Relaxed structures: YNi2B2C

Hydrostatic pressure was applied to YNi2B2C. The atoms and the lattice relaxed at each pressure.

YNi2B2C (I4/mmm), at 3 GPa, relaxed in PBE (VASP):
{"group": "I4/mmm", "cell": {"a": 3.527, "c": 10.344}, "sites": [["B", "4e", 0, 0, 0.1441], ["C", "2a", 0, 0, 0], ["Ni", "4d", 0, 0.5, 0.25], ["Y", "2b", 0, 0, 0.5]]}

YNi2B2C (I4/mmm), at 6 GPa, relaxed in PBE (VASP):
{"group": "I4/mmm", "cell": {"a": 3.51, "c": 10.291}, "sites": [["B", "4e", 0, 0, 0.1444], ["C", "2a", 0, 0, 0], ["Ni", "4d", 0, 0.5, 0.25], ["Y", "2b", 0, 0, 0.5]]}

YNi2B2C (I4/mmm), at 9 GPa, relaxed in PBE (VASP):
{"group": "I4/mmm", "cell": {"a": 3.494, "c": 10.24}, "sites": [["B", "4e", 0, 0, 0.1447], ["C", "2a", 0, 0, 0], ["Ni", "4d", 0, 0.5, 0.25], ["Y", "2b", 0, 0, 0.5]]}
